Relaxed structures: Li2Mg4CoAu

Films of Li2Mg4CoAu with (11-20) faces were cut to different thicknesses. Each has the bulk's composition, and bare surfaces. Indices refer to the conventional cell of the ordered crystal (R-3m). On the cubic axes of the simpler crystal in which Co and Au aren't told apart, (11-20) is of the type {110}. The in-plane lattice was held at the bulk's, and all atoms relaxed.

The (11-20) surface of Li2Mg4CoAu (R-3m), 4.5 Å film, relaxed in PBEsol:
16
Lattice="7.8501 0 0 -2.5977 7.3777 0 0 0 15.2579" pbc="T T F"
Mg 6.283 0.76 6.283
Mg -1.03 6.618 6.283
Mg 3.956 2.483 6.41
Mg 1.296 4.895 6.41
Li 1.09 2.051 6.477
Li 4.162 5.327 6.477
Au -1.299 3.689 6.86
Co 3.925 0 7.114
Co 2.626 3.689 8.144
Au 0 0 8.398
Mg 2.595 1.206 8.848
Li 5.461 1.638 8.781
Li -0.209 5.74 8.781
Mg 2.657 6.172 8.848
Mg 0.269 2.929 8.975
Mg 4.984 4.449 8.975

The (11-20) surface of Li2Mg4CoAu (R-3m), 6.8 Å film, relaxed in PBEsol:
24
Lattice="7.8501 0 0 -2.5977 7.3777 0 0 0 17.5158" pbc="T T F"
Li 1.156 1.935 6.272
Li 4.097 5.443 6.272
Mg 6.326 0.874 6.386
Mg -1.074 6.503 6.386
Mg 3.894 2.617 6.608
Au -1.299 3.689 6.639
Mg 1.358 4.761 6.608
Co 3.925 0 6.955
Au 0 0 8.758
Mg 2.526 1.071 8.758
Li 5.261 1.667 8.758
Mg 0.12 2.81 8.758
Co 2.626 3.689 8.758
Mg 5.132 4.568 8.758
Li -0.008 5.71 8.758
Mg 2.727 6.306 8.758
Co 3.925 0 10.56
Mg 3.894 2.617 10.908
Au -1.299 3.689 10.877
Mg 1.358 4.761 10.908
Mg 6.326 0.874 11.13
Mg -1.074 6.503 11.13
Li 1.156 1.935 11.244
Li 4.097 5.443 11.244

The (11-20) surface of Li2Mg4CoAu (R-3m), 9.0 Å film, relaxed in PBEsol:
32
Lattice="7.8501 0 0 -2.5977 7.3777 0 0 0 19.7737" pbc="T T F"
Mg 6.314 0.904 6.295
Mg -1.061 6.473 6.295
Li 1.19 1.864 6.502
Mg 3.888 2.635 6.514
Mg 1.365 4.742 6.514
Li 4.063 5.514 6.502
Au -1.299 3.689 6.699
Co 3.925 0 6.819
Au 0 0 8.592
Co 2.626 3.689 8.604
Li 5.293 1.783 8.658
Li -0.04 5.594 8.658
Mg 2.693 0.975 8.839
Mg 0.118 2.818 8.837
Mg 5.134 4.56 8.837
Mg 2.56 6.403 8.839
Mg 6.433 0.871 10.937
Mg 3.859 2.714 10.935
Mg 1.394 4.664 10.935
Mg -1.181 6.506 10.937
Li 1.259 1.905 11.116
Li 3.994 5.472 11.116
Co 3.925 0 11.169
Au -1.299 3.689 11.182
Co 2.626 3.689 12.955
Au 0 0 13.074
Mg 2.664 1.054 13.259
Li 5.362 1.825 13.271
Li -0.109 5.553 13.271
Mg 2.589 6.324 13.259
Mg 0.237 2.784 13.479
Mg 5.015 4.593 13.479

The (11-20) surface of Li2Mg4CoAu (R-3m), 11.3 Å film, relaxed in PBEsol:
40
Lattice="7.8501 0 0 -2.5977 7.3777 0 0 0 22.0316" pbc="T T F"
Mg 6.322 0.908 6.387
Li 1.204 1.876 6.401
Li 4.048 5.502 6.401
Mg -1.069 6.469 6.387
Mg 3.902 2.627 6.564
Mg 1.351 4.751 6.564
Au -1.299 3.689 6.652
Co 3.925 0 6.848
Au 0 0 8.648
Co 2.626 3.689 8.645
Mg 2.671 0.986 8.831
Li 5.277 1.793 8.802
Mg 0.131 2.808 8.777
Mg 5.122 4.57 8.777
Li -0.025 5.585 8.802
Mg 2.581 6.392 8.831
Co 3.925 0 11.016
Mg 6.483 0.863 11.016
Li 1.276 1.876 11.016
Mg 3.83 2.748 11.016
Au -1.299 3.689 11.016
Mg 1.423 4.629 11.016
Li 3.976 5.502 11.016
Mg -1.231 6.515 11.016
Mg 2.671 0.986 13.201
Li 5.277 1.793 13.23
Li -0.025 5.585 13.23
Mg 2.581 6.392 13.201
Mg 0.131 2.808 13.254
Mg 5.122 4.57 13.254
Au 0 0 13.384
Co 2.626 3.689 13.387
Co 3.925 0 15.183
Au -1.299 3.689 15.379
Mg 3.902 2.627 15.468
Mg 1.351 4.751 15.468
Mg 6.322 0.908 15.644
Li 1.204 1.876 15.631
Li 4.048 5.502 15.631
Mg -1.069 6.469 15.644
